Relaxed structures: InGa2P3

In InGa2P3, one Ga atom in 10 was replaced by Si or Ge. All runs used one cell of 30 atoms, in which the atoms and the lattice relaxed.

Si substituting for Ga in InGa2P3 (I-4m2), 1 in 10, relaxed in PBEsol (VASP):
30
Lattice="-3.9602 -7.9011 0 7.9165 -3.9486 0 -1.9781 5.9248 8.3396" pbc="T T T"
In 3.958 -7.891 0.001
In -0.001 -0.009 0.001
P -0.019 -5.908 1.528
P 3.976 -1.991 1.528
P 3.957 -9.875 1.561
P 3.946 -5.942 1.583
P 0.011 -1.957 1.583
Ga -1.967 -5.912 2.858
Ga 1.941 -5.909 2.853
Ga -1.98 -1.975 2.865
Ga 2.016 -1.991 2.853
Ga 5.924 -1.987 2.858
P 1.914 -7.897 4.203
P -2.003 -3.949 4.176
P 1.979 -3.95 4.174
P -1.957 -0.002 4.176
P 2.043 -0.002 4.203
Ga -0.012 -3.965 5.458
Ga -3.972 -3.934 5.506
Ga 3.969 -3.935 5.458
Ga 0.013 -0.017 5.506
Si 3.959 0.001 5.471
P 3.961 -1.901 6.742
P 3.956 1.903 6.742
P 0.004 -2.005 6.793
P -3.964 -1.945 6.793
P 0 1.975 6.784
In -1.98 -1.975 8.334
In 1.97 1.933 8.337
In -1.969 2.017 8.337

Ge substituting for Ga in InGa2P3 (I-4m2), 1 in 10, relaxed in PBEsol (VASP):
30
Lattice="-3.947 -7.9366 0 7.8929 -3.9677 0 -1.9729 5.9522 8.4107" pbc="T T T"
In -3.936 -7.934 0.012
In 3.935 -7.939 0.012
In 0.006 -3.963 0.01
In 3.94 -3.973 0.01
P -0.001 -5.957 1.55
P 3.947 -1.98 1.55
P 3.946 -9.92 1.569
P 3.95 -5.955 1.564
P -0.004 -1.981 1.564
Ga -1.965 -5.936 2.874
Ga 1.965 -5.941 2.869
Ga -1.973 -1.984 2.885
Ga 1.982 -1.995 2.869
Ga 5.911 -2 2.874
P 1.993 -7.939 4.184
P -1.973 -3.966 4.205
P 1.973 -3.968 4.199
P -1.973 -0.003 4.205
P 1.953 0.003 4.184
Ga 3.945 -3.993 5.526
Ga 0.001 -3.943 5.526
Ge 3.947 0 5.547
Ga -3.937 -3.974 5.55
Ga -0.01 0.006 5.55
P -3.951 -1.994 6.845
P 0.004 -1.975 6.845
P 3.943 -2.02 6.855
P 0 1.984 6.85
P 3.95 2.021 6.855
In -1.973 -1.984 8.402
